Relaxed structures from a DFT study of InAs (F-43m) with Se on 6.25% of the As sites (1.1×10²¹ cm⁻³); periodic array of neutral dopants, at the undoped r2SCAN+rVV10 lattice

They can include metastable forms, forms that only their symmetry keeps from distorting, and reference structures, such as a clean host or a free molecule. Many lattices were held, and may come from another functional.

A doped cell (In16As15Se), relaxed in r2SCAN on the undoped crystal's lattice:
{"group": "I-43m", "cell": {"a": 12.165}, "sites": [["As", "6b", 0, 0, 0.5], ["As", "24g", 0.0016, 0.2502, 0.2502], ["In", "8c", 0.1297, 0.1297, 0.8703], ["In", "24g", 0.124, 0.3751, 0.6249], ["Se", "2a", 0, 0, 0]]}
